Relaxed structures: Nb4Sn8S12Se11Cl

A second Cl atom was put on Se sites at different distances from the first, in Cl-doped NbSn2S3Se3. All runs used one cell of 36 atoms, in which the atoms and the lattice relaxed.

Nb4Sn8S12Se11Cl (P3m1), relaxed in r2SCAN+D3(BJ):
{"group": "P3m1", "cell": {"a": 7.3, "c": 18.22}, "sites": [["Cl", "1a", 0, 0, 0.7361], ["Nb", "1c", "2/3", "1/3", 0.6607], ["Nb", "3d", 0.1952, 0.3904, 0.6684], ["S", "1a", 0, 0, 0.0785], ["S", "1a", 0, 0, 0.4197], ["S", "1b", "1/3", "2/3", 0.9172], ["S", "3d", 0.332, 0.166, 0.9171], ["S", "3d", 0.5004, 0.0008, 0.078], ["S", "3d", 0.5012, 0.0023, 0.4189], ["Se", "1b", "1/3", "2/3", 0.2495], ["Se", "1b", "1/3", "2/3", 0.5674], ["Se", "3d", 0.3297, 0.1648, 0.587], ["Se", "3d", 0.3321, 0.1661, 0.249], ["Se", "3d", 0.5034, 0.0069, 0.7574], ["Sn", "1c", "2/3", "1/3", 0.3372], ["Sn", "1c", "2/3", "1/3", 0.9969], ["Sn", "3d", 0.1665, 0.3331, 0.9978], ["Sn", "3d", 0.1666, 0.3332, 0.3386]]}

Nb4Sn8S12Se11Cl (P3m1), relaxed in rVV10:
{"group": "P3m1", "cell": {"a": 7.447, "c": 18.034}, "sites": [["Cl", "1a", 0, 0, 0.7375], ["Nb", "1c", "2/3", "1/3", 0.6593], ["Nb", "3d", 0.1956, 0.3912, 0.6692], ["S", "1a", 0, 0, 0.0815], ["S", "1a", 0, 0, 0.4225], ["S", "1b", "1/3", "2/3", 0.915], ["S", "3d", 0.3317, 0.1659, 0.9147], ["S", "3d", 0.5007, 0.0013, 0.0809], ["S", "3d", 0.5015, 0.0031, 0.4214], ["Se", "1b", "1/3", "2/3", 0.2462], ["Se", "1b", "1/3", "2/3", 0.5657], ["Se", "3d", 0.3299, 0.1649, 0.5851], ["Se", "3d", 0.3316, 0.1658, 0.2454], ["Se", "3d", 0.5033, 0.0066, 0.7596], ["Sn", "1c", "2/3", "1/3", 0.3364], ["Sn", "1c", "2/3", "1/3", 0.997], ["Sn", "3d", 0.1665, 0.333, 0.9982], ["Sn", "3d", 0.1665, 0.3331, 0.3385]]}

Nb2Sn4S6Se5Cl (Cm), close pair, relaxed in r2SCAN+D3(BJ):
{"group": "Cm", "cell": {"a": 12.63, "b": 7.302, "c": 18.269, "beta": 90.11}, "sites": [["Cl", "2a", 0.1628, 0, 0.2649], ["Cl", "2a", 0.3374, 0, 0.4001], ["Nb", "2a", 0.0303, 0.5, 0.3327], ["Nb", "2a", 0.4695, 0.5, 0.3325], ["Nb", "4b", 0.2501, 0.301, 0.3326], ["S", "2a", 0.1653, 0.5, 0.582], ["S", "2a", 0.1663, 0.5, 0.9223], ["S", "2a", 0.1666, 0, 0.5813], ["S", "2a", 0.1671, 0, 0.9216], ["S", "2a", 0.3334, 0, 0.083], ["S", "2a", 0.3347, 0.5, 0.0823], ["S", "4b", 0.0835, 0.2482, 0.0825], ["S", "4b", 0.4165, 0.2482, 0.5818], ["S", "4b", 0.4166, 0.2489, 0.922], ["Se", "2a", 0.1691, 0.5, 0.233], ["Se", "2a", 0.3308, 0.5, 0.4322], ["Se", "2a", 0.3328, 0, 0.7517], ["Se", "2a", 0.3337, 0.5, 0.751], ["Se", "4b", 0.0832, 0.2453, 0.4169], ["Se", "4b", 0.0834, 0.2489, 0.7513], ["Se", "4b", 0.4168, 0.2453, 0.2481], ["Sn", "2a", 0.0001, 0.5, 0.003], ["Sn", "2a", 0.0003, 0, 0.0014], ["Sn", "2a", 0.4996, 0, 0.6634], ["Sn", "2a", 0.4999, 0.5, 0.6617], ["Sn", "4b", 0.2498, 0.2498, 0.6623], ["Sn", "4b", 0.2502, 0.2498, 0.0025]]}

Nb2Sn4S6Se5Cl (Cm), close pair, relaxed in rVV10:
{"group": "Cm", "cell": {"a": 12.879, "b": 7.448, "c": 18.08, "beta": 90.11}, "sites": [["Cl", "2a", 0.1623, 0, 0.2638], ["Cl", "2a", 0.3378, 0, 0.401], ["Nb", "2a", 0.0316, 0.5, 0.3334], ["Nb", "2a", 0.4682, 0.5, 0.3315], ["Nb", "4b", 0.25, 0.3012, 0.3324], ["S", "2a", 0.1651, 0.5, 0.5798], ["S", "2a", 0.166, 0.5, 0.9194], ["S", "2a", 0.167, 0, 0.5786], ["S", "2a", 0.167, 0, 0.9184], ["S", "2a", 0.333, 0, 0.0855], ["S", "2a", 0.3349, 0.5, 0.0844], ["S", "4b", 0.0832, 0.2473, 0.0848], ["S", "4b", 0.4164, 0.2486, 0.9189], ["S", "4b", 0.4169, 0.2474, 0.5794], ["Se", "2a", 0.1688, 0.5, 0.2306], ["Se", "2a", 0.3311, 0.5, 0.4343], ["Se", "2a", 0.3328, 0, 0.7555], ["Se", "2a", 0.334, 0.5, 0.7544], ["Se", "4b", 0.0836, 0.2484, 0.755], ["Se", "4b", 0.0836, 0.2451, 0.4186], ["Se", "4b", 0.4163, 0.2451, 0.2461], ["Sn", "2a", 0.0002, 0, 0.6618], ["Sn", "2a", 0.0002, 0, 0.0006], ["Sn", "2a", 0.4998, 0, 0.6643], ["Sn", "2a", 0.4999, 0, 0.0029], ["Sn", "4b", 0.25, 0.2497, 0.0021], ["Sn", "4b", 0.25, 0.2497, 0.6627]]}

Nb2Sn4S6Se5Cl (P3m1), far pair, relaxed in r2SCAN+D3(BJ):
{"group": "P3m1", "cell": {"a": 7.285, "c": 18.217}, "sites": [["Cl", "1a", 0, 0, 0.7333], ["Cl", "1b", "1/3", "2/3", 0.5705], ["Nb", "1c", "2/3", "1/3", 0.657], ["Nb", "3d", 0.1991, 0.3982, 0.6673], ["S", "1a", 0, 0, 0.0791], ["S", "1a", 0, 0, 0.4202], ["S", "1b", "1/3", "2/3", 0.9173], ["S", "3d", 0.3318, 0.1659, 0.9173], ["S", "3d", 0.5002, 0.0004, 0.4201], ["S", "3d", 0.5004, 0.0008, 0.0785], ["Se", "1b", "1/3", "2/3", 0.2498], ["Se", "3d", 0.33, 0.165, 0.5852], ["Se", "3d", 0.3337, 0.1668, 0.2498], ["Se", "3d", 0.5033, 0.0067, 0.7569], ["Sn", "1c", "2/3", "1/3", 0.339], ["Sn", "1c", "2/3", "1/3", 0.9971], ["Sn", "3d", 0.1665, 0.333, 0.9981], ["Sn", "3d", 0.1666, 0.3333, 0.339]]}

Nb2Sn4S6Se5Cl (P3m1), far pair, relaxed in rVV10:
{"group": "P3m1", "cell": {"a": 7.429, "c": 18.034}, "sites": [["Cl", "1a", 0, 0, 0.7346], ["Cl", "1b", "1/3", "2/3", 0.5691], ["Nb", "1c", "2/3", "1/3", 0.6565], ["Nb", "3d", 0.1992, 0.3984, 0.6678], ["S", "1a", 0, 0, 0.0822], ["S", "1a", 0, 0, 0.4228], ["S", "1b", "1/3", "2/3", 0.9151], ["S", "3d", 0.3311, 0.1656, 0.9148], ["S", "3d", 0.5004, 0.0009, 0.4224], ["S", "3d", 0.5007, 0.0013, 0.0812], ["Se", "1b", "1/3", "2/3", 0.2463], ["Se", "3d", 0.3303, 0.1651, 0.5837], ["Se", "3d", 0.3335, 0.1667, 0.2463], ["Se", "3d", 0.5029, 0.0057, 0.7593], ["Sn", "1c", "2/3", "1/3", 0.3384], ["Sn", "1c", "2/3", "1/3", 0.997], ["Sn", "3d", 0.1664, 0.3329, 0.9984], ["Sn", "3d", 0.1666, 0.3332, 0.3388]]}
